Crystal record: As3PO4F4 (P1)

This crystal was derived from AsOF (Cc) by replacing 25% of the As by P in an ordered pattern.

rVV10: plane-wave DFT (our DFT code), gave the structure
HSE06+D3(BJ): hybrid DFT (our DFT code), relaxed for itself
r2SCAN+D3(BJ): meta-GGA DFT (our DFT code), relaxed for itself

Computing times, on virtual CPUs of a shared Intel Xeon server
Method | k-points | One run
rVV10 (our DFT code) | 6×5×4 | 4.6 min on 1 CPU
r2SCAN+D3(BJ) (our DFT code) | 6×5×4 | 3.4 min on 1 CPU
HSE06+D3(BJ) (our DFT code) | 4×3×3 | 2.7 min on 2 CPUs
HSE06+D3(BJ) (VASP) | 3×3×2 | not given
One run is the wall time to compute the 12-atom cell from scratch, at fixed geometry with those k-points, plus any analysis of its bands, orbitals and charges, which differs between methods. Semilocal runs correct the energies, forces and stresses of HSE06+D3(BJ) (our DFT code) for a coarse k-mesh, and a single run's time leaves them out.

The formation energy's elemental references include orthorhombic P. HSE06+D3(BJ) (our DFT code): In tests on layered crystals, this functional made a layer's own lattice about 1% too small, and put the layers about 3% too close. The HSE06+D3(BJ) k-mesh is coarse, which can put its gap about 0.05 eV off. The geometry comes from the rVV10 functional, which tends to make lattice constants too large, by up to about 3%.

data_As3PO4F4
_symmetry_space_group_name_H-M 'P1'
_symmetry_Int_Tables_number 1
_cell_length_a 5.347
_cell_length_b 6.23
_cell_length_c 6.655
_cell_angle_alpha 90.38
_cell_angle_beta 110.68
_cell_angle_gamma 108.27
loop_
_atom_site_label
_atom_site_fract_x
_atom_site_fract_y
_atom_site_fract_z
O1 0.1184 0.2329 0.868
O2 0.1405 0.7329 0.3601
O3 0.8839 0.921 0.0311
O4 0.8646 0.4184 0.5371
F1 0.7569 0.4639 0.9889
F2 0.7594 0.957 0.4981
F3 0.2429 0.8723 0.8902
F4 0.2645 0.3409 0.4186
P1 0.2106 0.0663 0.0462
As1 0.2382 0.5655 0.5769
As2 0.7746 0.6865 0.1809
As3 0.7456 0.18 0.6711

Property | Method and value
Band gap (eV) | rVV10 gives 3.53, HSE06+D3(BJ) gives 5.19, r2SCAN+D3(BJ) gives 4.25
Formation energy (eV/atom) | rVV10 gives −1.775, HSE06+D3(BJ) gives −1.719, r2SCAN+D3(BJ) gives −1.799
Volume per atom (Å³) | rVV10 gives 16.27, HSE06+D3(BJ) gives 16.47, r2SCAN+D3(BJ) gives 16.12
Mean static permittivity | r2SCAN+D3(BJ) gives 4.9

In rVV10 the gap is indirect; the conduction edge is mainly As p.

At 0 K, rVV10 finds no imaginary vibration at the zone centre.